Relaxed structures: AgCu4Al5

One point defect at a time was put into AgCu4Al5: Al-on-Cu antisite (next to 7 Al and 4 Cu); Cu vacancy (next to 2 Ag, 7 Al and 3 Cu); Ag-on-Cu antisite (next to 2 Ag, 7 Al and 3 Cu). The perfect cell has 30 atoms. Its lattice was held, and the atoms relaxed.

A neutral Al-on-Cu antisite (next to 7 Al and 4 Cu) in AgCu4Al5 (Cm), 30-atom cell, relaxed in PBEsol:
30
Lattice="3.9708 0 -5.7056 -6.096 -6.1466 -0.0336 -6.096 6.1466 -0.0336" pbc="T T T"
Cu -2.076 -2.03 -5.716
Cu -8.135 0 -5.744
Cu -2.076 2.03 -5.716
Al -4.574 -2.107 -4.854
Al -4.574 2.107 -4.854
Al 1.433 0 -4.807
Al -1.743 -4.024 -4.407
Al -1.537 0 -4.353
Al -1.743 4.024 -4.407
Cu -0.116 -2.081 -4.139
Al -6.308 0 -4.111
Cu -0.116 2.081 -4.139
Cu -8.777 0 -3.311
Cu -2.626 -2.031 -3.211
Cu -2.626 2.031 -3.211
Al -4.161 -4.089 -2.942
Al -4.073 0 -2.947
Al -4.161 4.089 -2.942
Cu -5.612 -2.011 -2.614
Cu 0.484 0 -2.551
Cu -5.612 2.011 -2.614
Ag -8.128 -2.021 -1.628
Ag -8.128 2.021 -1.628
Ag -2.016 0 -1.548
Al -6.473 -4.084 -1.404
Al -6.473 4.084 -1.404
Al -6.419 0 -1.289
Al -9.746 0 -0.965
Al -3.673 -2.054 -0.865
Al -3.673 2.054 -0.865

A neutral Cu vacancy (next to 2 Ag, 7 Al and 3 Cu) in AgCu4Al5 (Cm), 30-atom cell, relaxed in PBEsol:
29
Lattice="3.9708 0 -5.7056 -6.096 -6.1466 -0.0336 -6.096 6.1466 -0.0336" pbc="T T T"
Cu -2.095 -2.049 -5.693
Cu -8.187 0.013 -5.731
Cu -2.091 2.036 -5.698
Al -4.534 -2.049 -4.811
Al 1.453 0.008 -4.814
Al -4.643 2.041 -4.847
Al -1.542 4.098 -4.398
Al -1.627 -4.037 -4.334
Al -1.627 -0.061 -4.334
Cu -0.096 -2.049 -4.164
Cu -6.206 0.024 -4.165
Cu -0.11 2.025 -4.131
Cu -8.709 0.016 -3.268
Cu -2.613 2.033 -3.234
Al -4.142 -4.069 -2.958
Al -4.142 -0.029 -2.958
Al -4.13 4.098 -3.01
Cu -5.629 -2.049 -2.599
Cu 0.453 -0.002 -2.556
Cu -5.643 2.051 -2.59
Ag -8.145 -2.049 -1.623
Ag -2.06 -0.028 -1.591
Ag -8.156 2.076 -1.624
Al -6.491 -4.098 -1.373
Al -6.491 0 -1.373
Al -6.472 4.098 -1.382
Al -3.669 -2.049 -0.92
Al -9.793 -0.018 -0.902
Al -3.697 2.067 -0.869

A neutral Ag-on-Cu antisite (next to 2 Ag, 7 Al and 3 Cu) in AgCu4Al5 (Cm), 30-atom cell, relaxed in PBEsol:
30
Lattice="3.9708 0 -5.7056 -6.096 -6.1466 -0.0336 -6.096 6.1466 -0.0336" pbc="T T T"
Cu -8.193 -0.007 -5.739
Cu -2.097 2.056 -5.706
Al -4.723 -2.049 -4.884
Al 1.468 -0.011 -4.788
Al -4.628 2.06 -4.822
Al -1.523 -4.125 -4.438
Al -1.523 0.027 -4.438
Al -1.59 4.098 -4.373
Cu -6.208 -0.013 -4.162
Cu -0.079 -2.049 -4.126
Cu -0.112 2.062 -4.129
Cu -8.7 -0.001 -3.275
Ag -2.633 -2.049 -3.237
Cu -2.604 2.05 -3.242
Al -4.157 -4.166 -2.964
Al -4.157 0.068 -2.964
Al -4.136 4.098 -2.954
Cu -5.597 -2.049 -2.589
Cu -5.658 2.066 -2.577
Cu 0.438 -0.018 -2.544
Ag -8.144 -2.049 -1.623
Ag -8.161 1.997 -1.578
Ag -2.065 0.052 -1.544
Al -6.48 -4.096 -1.395
Al -6.48 -0.002 -1.395
Al -6.492 4.098 -1.353
Al -9.793 -0.005 -0.9
Al -3.697 2.054 -0.866
Al -3.673 -2.049 -0.813
Cu -6.032 -2.049 -0.063
